Computed properties of ZnYGaSn (Pmmm)

This crystal was derived from MgYGaSn (Pmmm) by replacing Mg by Zn.

How was it computed?
The geometry is from r2SCAN (500 eV cutoff) under symmetry constraints. Values from PBEsol follow a separate relaxation.

Computing times, on virtual CPUs of a shared Intel Xeon server
Method | k-points | One run
r2SCAN | 8×8×8 | 80 s on 1 CPU
PBEsol | 8×8×8 | 44 s on 1 CPU
r2SCAN+rVV10 | 8×8×8 | 51 s on 1 CPU
HSE06 | 7×7×7 | 1.7 min on 2 CPUs
One run is the wall time to compute the 4-atom cell from scratch, at fixed geometry with those k-points, plus any analysis of its bands, orbitals and charges, which differs between methods.

A machine-learned potential finds that this structure, once disturbed, distorts and gains at least 16 meV per atom. The plasma energy is the unscreened one, from the bands' slopes on the Fermi surface, which was sampled on a fine grid of its own, and not on the k-mesh. It is not the plasmon's energy, which is shifted by transitions between bands. Among metals that have been measured, Drude fits to optical data mostly come within 10% of such values for simple and noble metals. They are up to about 40% lower for transition metals and their compounds, and lower still for strongly correlated ones. The mean over directions is a root mean square. The product ρλ of resistivity and mean free path follows from the Fermi surface alone, which was sampled on a fine grid of its own, and not on the k-mesh. It assumes one mean free path λ for all electrons, and gives neither ρ nor λ by itself. The smaller it is, the less resistivity a thin film's or wire's surfaces add. As a guide to real films it is rough: among metals that have been measured, fits to resistivity against thickness match it for some, and are larger for most, at times tenfold. The mean over directions is a harmonic one.

What does the calculation predict?
Property | Method and value
Formation energy (eV/atom) | r2SCAN gives −0.462, PBEsol gives −0.500
Volume per atom (Å³) | r2SCAN gives 20.84, PBEsol gives 20.22
Drude plasma energy (mean over directions), in eV | r2SCAN gives 6.68, PBEsol gives 6.55
Resistivity times mean free path, ρλ (mean over directions), in 10⁻¹⁶ Ω m² | r2SCAN gives 11.0, PBEsol gives 10.7

It has no band gap in r2SCAN. It has none in HSE06 either.

What is known of its stability?
At 0 K, PBEsol finds no imaginary vibration at the zone centre, though the machine-learned potential MACE-MPA-0 finds it unstable, with imaginary vibration in a supercell of 32 atoms (down to 47i cm⁻¹).

Where are the atoms?
Orthorhombic, Pmmm (No. 47), with a = 4.298 Å, b = 4.325 Å, c = 4.486 Å
Zn 1d (1/2, 0, 1/2)
Ga 1f (1/2, 1/2, 0)
Y 1a (0, 0, 0)
Sn 1g (0, 1/2, 1/2)